Relaxed structures: Li3Ag5

In Li3Ag5, every Ag atom was replaced by Mg, Cu or Au. Each began in the structure of Li3Ag5, and the atoms and the lattice relaxed within its symmetry.

Li3Mg5 (P3m1), held on the lattice of Li3Ag5, relaxed in PBE (VASP):
{"group": "P3m1", "cell": {"a": 2.943, "c": 18.58}, "sites": [["Li", "1b", "1/3", "2/3", 0.0558], ["Li", "1b", "1/3", "2/3", 0.8091], ["Li", "1c", "2/3", "1/3", 0.6968], ["Mg", "1b", "1/3", "2/3", 0.3099], ["Mg", "1b", "1/3", "2/3", 0.5763], ["Mg", "1c", "2/3", "1/3", 0.1762], ["Mg", "1c", "2/3", "1/3", 0.4426], ["Mg", "1c", "2/3", "1/3", 0.9331]]}
